Relaxed structures: Sc4RuIr3

In Sc4RuIr3, one Sc atom in 16 was replaced by Nb, Er or Hf. All runs used one cell of 32 atoms, in which the atoms and the lattice relaxed.

Sc4RuIr3 (I4/mmm), relaxed in r2SCAN:
{"group": "I4/mmm", "cell": {"a": 4.524, "c": 12.853}, "sites": [["Ir", "2b", 0, 0, 0.5], ["Ir", "4e", 0, 0, 0.2497], ["Ru", "2a", 0, 0, 0], ["Sc", "8g", 0, 0.5, 0.1237]]}

Sc4RuIr3 (I4/mmm), relaxed in PBEsol:
{"group": "I4/mmm", "cell": {"a": 4.489, "c": 12.76}, "sites": [["Ir", "2b", 0, 0, 0.5], ["Ir", "4e", 0, 0, 0.2498], ["Ru", "2a", 0, 0, 0], ["Sc", "8g", 0, 0.5, 0.1237]]}

Sc4RuIr3 (I4/mmm), relaxed in HSE06:
{"group": "I4/mmm", "cell": {"a": 4.517, "c": 12.823}, "sites": [["Ir", "2b", 0, 0, 0.5], ["Ir", "4e", 0, 0, 0.2498], ["Ru", "2a", 0, 0, 0], ["Sc", "8g", 0, 0.5, 0.1237]]}

Sc4RuIr3 (I4/mmm), relaxed in HSE12:
{"group": "I4/mmm", "cell": {"a": 4.513, "c": 12.809}, "sites": [["Ir", "2b", 0, 0, 0.5], ["Ir", "4e", 0, 0, 0.2499], ["Ru", "2a", 0, 0, 0], ["Sc", "8g", 0, 0.5, 0.1237]]}

Nb substituting for Sc in Sc4RuIr3 (I4/mmm), 1 in 16, relaxed in r2SCAN:
32
Lattice="4.5285 4.5238 0 4.5285 -4.5238 0 0 -4.5238 -12.8493" pbc="T T T"
Sc 4.528 -6.786 -11.265
Sc 2.264 -4.524 -11.268
Sc 6.793 -4.524 -11.265
Sc 4.528 -2.262 -11.265
Ir 4.534 -4.524 -9.636
Ir 2.264 -2.257 -9.625
Ir 6.793 -2.267 -9.625
Ir 4.523 0 -9.636
Sc 2.264 -4.524 -8.055
Sc 4.528 -6.786 -8.027
Sc 6.793 -4.524 -8.024
Sc 4.528 -2.262 -8.027
Ir 4.495 -4.524 -6.394
Ru 2.264 -2.313 -6.381
Ru 6.793 -2.21 -6.381
Ir 4.562 0 -6.394
Nb 6.793 0 -4.861
Sc 4.528 -2.262 -4.828
Sc 2.264 0 -4.825
Sc 4.528 2.262 -4.828
Ir 4.489 -4.524 -3.236
Ir 2.264 -2.302 -3.244
Ir 6.793 -2.222 -3.244
Ir 4.568 0 -3.236
Sc 4.528 -2.262 -1.575
Sc 2.264 0 -1.579
Sc 6.793 0 -1.558
Sc 4.528 2.262 -1.575
Ir 2.264 -2.258 -0.006
Ru 0.003 0 -0.009
Ru 4.525 0 -0.009
Ir 2.264 2.258 -0.006

Nb substituting for Sc in Sc4RuIr3 (I4/mmm), 1 in 16, relaxed in PBEsol:
32
Lattice="4.4951 4.4898 0 4.4951 -4.4898 0 0 -4.4898 -12.7535" pbc="T T T"
Sc 4.495 -6.735 -11.181
Sc 2.248 -4.49 -11.183
Sc 6.743 -4.49 -11.181
Sc 4.495 -2.245 -11.181
Ir 4.501 -4.49 -9.563
Ir 2.248 -2.24 -9.555
Ir 6.743 -2.25 -9.555
Ir 4.489 0 -9.563
Sc 4.495 -6.735 -7.967
Sc 2.248 -4.49 -7.994
Sc 6.743 -4.49 -7.963
Sc 4.495 -2.245 -7.967
Ir 4.467 -4.49 -6.351
Ir 4.523 0 -6.351
Ru 2.248 -2.295 -6.334
Ru 6.743 -2.195 -6.334
Sc 4.495 -2.245 -4.793
Sc 2.248 0 -4.788
Nb 6.743 0 -4.824
Sc 4.495 2.245 -4.793
Ir 4.458 -4.49 -3.211
Ir 2.248 -2.28 -3.215
Ir 6.743 -2.21 -3.215
Ir 4.532 0 -3.211
Sc 4.495 -2.245 -1.565
Sc 2.248 0 -1.568
Sc 4.495 2.245 -1.565
Sc 6.743 0 -1.549
Ir 2.248 -2.241 -0.006
Ru 0.004 0 -0.009
Ru 4.492 0 -0.009
Ir 2.248 2.241 -0.006

Nb substituting for Sc in Sc4RuIr3 (I4/mmm), 1 in 16, relaxed in HSE06:
32
Lattice="4.518 4.5146 0 4.518 -4.5146 0 0 -4.5146 -12.818" pbc="T T T"
Sc 4.518 -6.772 -11.241
Sc 2.259 -4.515 -11.244
Sc 6.777 -4.515 -11.239
Sc 4.518 -2.257 -11.241
Ir 4.524 -4.515 -9.61
Ir 2.259 -2.253 -9.604
Ir 6.777 -2.262 -9.604
Ir 4.512 0 -9.61
Sc 4.518 -6.772 -8.005
Sc 2.259 -4.515 -8.036
Sc 6.777 -4.515 -7.999
Sc 4.518 -2.257 -8.005
Ir 4.477 -4.515 -6.373
Ru 2.259 -2.309 -6.365
Ru 6.777 -2.206 -6.365
Ir 4.559 0 -6.373
Nb 6.777 0 -4.853
Sc 4.518 -2.257 -4.819
Sc 2.259 0 -4.817
Sc 4.518 2.257 -4.819
Ir 4.476 -4.515 -3.232
Ir 2.259 -2.302 -3.237
Ir 6.777 -2.213 -3.237
Ir 4.56 0 -3.232
Sc 4.518 -2.257 -1.568
Sc 2.259 0 -1.574
Sc 4.518 2.257 -1.568
Sc 6.777 0 -1.549
Ir 2.259 -2.254 -0.007
Ru 0.003 0 -0.009
Ru 4.515 0 -0.009
Ir 2.259 2.254 -0.007

Hf substituting for Sc in Sc4RuIr3 (I4/mmm), 1 in 16, relaxed in r2SCAN:
32
Lattice="4.531 4.5299 0 4.531 -4.5299 0 0 -4.5299 -12.862" pbc="T T T"
Sc 4.531 -6.795 -11.271
Sc 2.265 -4.53 -11.272
Sc 6.796 -4.53 -11.271
Sc 4.531 -2.265 -11.271
Ir 4.534 -4.53 -9.651
Ir 4.528 0 -9.651
Ir 2.265 -2.263 -9.643
Ir 6.796 -2.267 -9.643
Sc 4.531 -6.795 -8.03
Sc 2.265 -4.53 -8.046
Sc 6.796 -4.53 -8.032
Sc 4.531 -2.265 -8.03
Ir 4.522 -4.53 -6.426
Ru 2.265 -2.276 -6.422
Ru 6.796 -2.254 -6.422
Ir 4.54 0 -6.426
Sc 4.531 -2.265 -4.842
Sc 2.265 0 -4.841
Hf 6.796 0 -4.848
Sc 4.531 2.265 -4.842
Ir 4.522 -4.53 -3.215
Ir 2.265 -2.275 -3.224
Ir 6.796 -2.255 -3.224
Ir 4.54 0 -3.215
Sc 4.531 -2.265 -1.58
Sc 2.265 0 -1.579
Sc 6.796 0 -1.568
Sc 4.531 2.265 -1.58
Ir 2.265 -2.263 0
Ru 0.002 0 -0.001
Ru 4.529 0 -0.001
Ir 2.265 2.263 0

Hf substituting for Sc in Sc4RuIr3 (I4/mmm), 1 in 16, relaxed in PBEsol:
32
Lattice="4.4971 4.4957 0 4.4971 -4.4957 0 0 -4.4957 -12.771" pbc="T T T"
Sc 4.497 -6.744 -11.192
Sc 2.249 -4.496 -11.193
Sc 6.746 -4.496 -11.192
Sc 4.497 -2.248 -11.192
Ir 4.5 -4.496 -9.582
Ir 6.746 -2.25 -9.576
Ir 2.249 -2.245 -9.576
Ir 4.494 0 -9.582
Sc 4.497 -6.744 -7.974
Sc 2.249 -4.496 -7.99
Sc 6.746 -4.496 -7.976
Sc 4.497 -2.248 -7.974
Ir 4.491 -4.496 -6.383
Ru 2.249 -2.257 -6.379
Ru 6.746 -2.239 -6.379
Ir 4.504 0 -6.383
Sc 4.497 -2.248 -4.807
Sc 2.249 0 -4.806
Hf 6.746 0 -4.813
Sc 4.497 2.248 -4.807
Ir 4.491 -4.496 -3.192
Ir 2.249 -2.255 -3.198
Ir 6.746 -2.24 -3.198
Ir 4.504 0 -3.192
Sc 4.497 -2.248 -1.568
Sc 2.249 0 -1.567
Sc 6.746 0 -1.557
Sc 4.497 2.248 -1.568
Ir 2.249 -2.246 0.001
Ru 0.002 0 -0.001
Ru 4.495 0 -0.001
Ir 2.249 2.246 0.001

Hf substituting for Sc in Sc4RuIr3 (I4/mmm), 1 in 16, relaxed in HSE06:
32
Lattice="4.5246 4.5237 0 4.5246 -4.5237 0 0 -4.5237 -12.8237" pbc="T T T"
Sc 4.525 -6.785 -11.24
Sc 2.262 -4.524 -11.241
Sc 6.787 -4.524 -11.239
Sc 4.525 -2.262 -11.24
Ir 4.527 -4.524 -9.621
Ir 2.262 -2.26 -9.617
Ir 6.787 -2.264 -9.617
Ir 4.522 0 -9.621
Sc 4.525 -6.785 -8.006
Sc 2.262 -4.524 -8.023
Sc 6.787 -4.524 -8.006
Sc 4.525 -2.262 -8.006
Ir 4.515 -4.524 -6.407
Ru 2.262 -2.272 -6.404
Ru 6.787 -2.252 -6.404
Ir 4.534 0 -6.407
Sc 4.525 -2.262 -4.83
Sc 2.262 0 -4.829
Hf 6.787 0 -4.837
Sc 4.525 2.262 -4.83
Ir 4.517 -4.524 -3.207
Ir 2.262 -2.272 -3.212
Ir 6.787 -2.252 -3.212
Ir 4.533 0 -3.207
Sc 4.525 -2.262 -1.571
Sc 2.262 0 -1.571
Sc 6.787 0 -1.559
Sc 4.525 2.262 -1.571
Ir 2.262 -2.26 0
Ru 0.002 0 0
Ru 4.523 0 0
Ir 2.262 2.26 0

Hf substituting for Sc in Sc4RuIr3 (I4/mmm), 1 in 16, relaxed in HSE12:
32
Lattice="4.5208 4.5199 0 4.5208 -4.5199 0 0 -4.5199 -12.8079" pbc="T T T"
Sc 4.521 -6.78 -11.226
Sc 2.26 -4.52 -11.228
Sc 6.781 -4.52 -11.225
Sc 4.521 -2.26 -11.226
Ir 4.523 -4.52 -9.609
Ir 2.26 -2.258 -9.605
Ir 6.781 -2.262 -9.605
Ir 4.518 0 -9.609
Sc 4.521 -6.78 -7.996
Sc 2.26 -4.52 -8.013
Sc 6.781 -4.52 -7.996
Sc 4.521 -2.26 -7.996
Ir 4.511 -4.52 -6.399
Ru 2.26 -2.27 -6.397
Ru 6.781 -2.25 -6.397
Ir 4.53 0 -6.399
Sc 4.521 -2.26 -4.824
Sc 2.26 0 -4.823
Hf 6.781 0 -4.831
Sc 4.521 2.26 -4.824
Ir 4.513 -4.52 -3.203
Ir 2.26 -2.27 -3.208
Ir 6.781 -2.25 -3.208
Ir 4.529 0 -3.203
Sc 4.521 -2.26 -1.569
Sc 2.26 0 -1.569
Sc 6.781 0 -1.556
Sc 4.521 2.26 -1.569
Ir 2.26 -2.258 0
Ru 0.001 0 0
Ru 4.519 0 0
Ir 2.26 2.258 0
